Relaxed structures: OsCoSb4

Films of OsCoSb4 with (110) faces were cut to different thicknesses. Each has the bulk's composition, and bare surfaces. Indices refer to the conventional cell of the ordered crystal (P2/m). The in-plane lattice was held at the bulk's, and all atoms relaxed.

The (110) surface of OsCoSb4 (P2/m), 5.6 Å film, relaxed in LDA (VASP):
12
Lattice="6.4897 0 0 -0.0316 6.5935 0 0 0 16.9527" pbc="T T F"
Sb 4.865 5.577 6.833
Sb 3.723 2.171 6.949
Sb 1.682 0.162 7.062
Co 5.936 1.155 7.262
Sb 0.384 3.444 7.255
Os 2.73 4.449 7.9
Os 3.76 0.335 9.053
Sb 6.106 1.341 9.697
Co 0.554 3.63 9.691
Sb 4.807 4.623 9.891
Sb 2.767 2.613 10.003
Sb 1.593 5.801 10.12

The (110) surface of OsCoSb4 (P2/m), 8.5 Å film, relaxed in LDA (VASP):
18
Lattice="6.4897 0 0 -0.0316 6.5935 0 0 0 19.7761" pbc="T T F"
Sb 4.312 2.622 6.608
Sb 5.62 6.001 6.668
Co 6.471 1.638 7.28
Os 3.381 4.924 7.276
Sb 2.317 0.675 7.417
Sb 0.982 3.878 7.425
Sb 5.581 0.924 9.437
Sb 4.257 4.114 9.497
Co 0 3.19 9.888
Os 3.229 6.487 9.888
Sb 2.233 2.266 10.279
Sb 0.909 5.455 10.339
Sb 5.508 2.501 12.352
Sb 4.173 5.704 12.359
Os 3.109 1.456 12.501
Co 0.019 4.741 12.496
Sb 0.87 0.379 13.109
Sb 2.178 3.758 13.168

The (110) surface of OsCoSb4 (P2/m), 11.3 Å film, relaxed in LDA (VASP):
24
Lattice="6.4897 0 0 -0.0316 6.5935 0 0 0 22.5995" pbc="T T F"
Sb 4.304 2.615 6.579
Sb 5.608 5.975 6.641
Co 6.457 1.614 7.244
Os 3.364 4.909 7.284
Sb 2.297 0.664 7.429
Sb 0.978 3.852 7.459
Sb 5.577 0.868 9.378
Sb 4.243 4.08 9.486
Co 0.018 3.135 9.804
Os 3.194 6.501 9.896
Sb 2.257 2.253 10.374
Sb 0.851 5.426 10.425
Sb 5.639 2.548 12.174
Sb 4.233 5.722 12.225
Os 3.296 1.473 12.703
Co -0.018 4.84 12.796
Sb 2.247 3.894 13.114
Sb 0.945 0.513 13.222
Sb 5.512 4.123 15.141
Sb 4.224 0.717 15.171
Os 3.126 3.065 15.316
Co 0.033 6.36 15.356
Sb 0.882 2 15.959
Sb 2.186 5.359 16.021
